Relaxed structures: PbSn2Zn2Te5

In PbSn2Zn2Te5, every Zn atom was replaced by Be, Mg or Cd. Each began in the structure of PbSn2Zn2Te5, and the atoms and the lattice relaxed within its symmetry.

PbSn2Zn2Te5 (I4mm), unstable to distortion according to a learned potential, relaxed in PBEsol (VASP):
{"group": "I4mm", "cell": {"a": 4.364, "c": 29.891}, "sites": [["Pb", "2a", 0, 0, 0.0046], ["Sn", "2a", 0, 0, 0.3996], ["Sn", "2a", 0, 0, 0.7938], ["Te", "2a", 0, 0, 0.1076], ["Te", "2a", 0, 0, 0.2926], ["Te", "2a", 0, 0, 0.5089], ["Te", "2a", 0, 0, 0.6944], ["Te", "2a", 0, 0, 0.8978], ["Zn", "2a", 0, 0, 0.1978], ["Zn", "2a", 0, 0, 0.603]]}

PbSn2Be2Te5 (I4mm), unstable to distortion according to a learned potential, relaxed in PBEsol (VASP):
{"group": "I4mm", "cell": {"a": 4.354, "c": 28.959}, "sites": [["Be", "2a", 0, 0, 0.1963], ["Be", "2a", 0, 0, 0.6049], ["Pb", "2a", 0, 0, 0.0064], ["Sn", "2a", 0, 0, 0.3989], ["Sn", "2a", 0, 0, 0.791], ["Te", "2a", 0, 0, 0.1122], ["Te", "2a", 0, 0, 0.2849], ["Te", "2a", 0, 0, 0.5184], ["Te", "2a", 0, 0, 0.6899], ["Te", "2a", 0, 0, 0.897]]}

PbSn2Mg2Te5 (I4mm), relaxed in PBEsol (VASP):
{"group": "I4mm", "cell": {"a": 4.407, "c": 30.667}, "sites": [["Mg", "2a", 0, 0, 0.199], ["Mg", "2a", 0, 0, 0.6017], ["Pb", "2a", 0, 0, 0.0023], ["Sn", "2a", 0, 0, 0.3996], ["Sn", "2a", 0, 0, 0.7965], ["Te", "2a", 0, 0, 0.1052], ["Te", "2a", 0, 0, 0.2955], ["Te", "2a", 0, 0, 0.5054], ["Te", "2a", 0, 0, 0.6966], ["Te", "2a", 0, 0, 0.8983]]}

PbSn2Cd2Te5 (I4mm), unstable to distortion according to a learned potential, relaxed in PBEsol (VASP):
{"group": "I4mm", "cell": {"a": 4.4, "c": 30.902}, "sites": [["Cd", "2a", 0, 0, 0.1994], ["Cd", "2a", 0, 0, 0.6013], ["Pb", "2a", 0, 0, 0.0028], ["Sn", "2a", 0, 0, 0.3996], ["Sn", "2a", 0, 0, 0.7965], ["Te", "2a", 0, 0, 0.1043], ["Te", "2a", 0, 0, 0.2974], ["Te", "2a", 0, 0, 0.5025], ["Te", "2a", 0, 0, 0.6978], ["Te", "2a", 0, 0, 0.8982]]}

PbSn2Cd2Te5 (I4mm), held on the lattice of PbSn2Zn2Te5, relaxed in r2SCAN (VASP):
{"group": "I4mm", "cell": {"a": 4.438, "c": 30.126}, "sites": [["Cd", "2a", 0, 0, 0.1996], ["Cd", "2a", 0, 0, 0.6013], ["Pb", "2a", 0, 0, 0.0026], ["Sn", "2a", 0, 0, 0.3996], ["Sn", "2a", 0, 0, 0.7965], ["Te", "2a", 0, 0, 0.1048], ["Te", "2a", 0, 0, 0.2967], ["Te", "2a", 0, 0, 0.5037], ["Te", "2a", 0, 0, 0.6971], ["Te", "2a", 0, 0, 0.8982]]}

PbSn2Cd2Te5 (I4mm), held on the lattice of PbSn2Zn2Te5, relaxed in PBEsol (VASP):
{"group": "I4mm", "cell": {"a": 4.364, "c": 29.89}, "sites": [["Cd", "2a", 0, 0, 0.1999], ["Cd", "2a", 0, 0, 0.6009], ["Pb", "2a", 0, 0, 0.0026], ["Sn", "2a", 0, 0, 0.3998], ["Sn", "2a", 0, 0, 0.7966], ["Te", "2a", 0, 0, 0.1046], ["Te", "2a", 0, 0, 0.2972], ["Te", "2a", 0, 0, 0.5031], ["Te", "2a", 0, 0, 0.6972], ["Te", "2a", 0, 0, 0.8982]]}
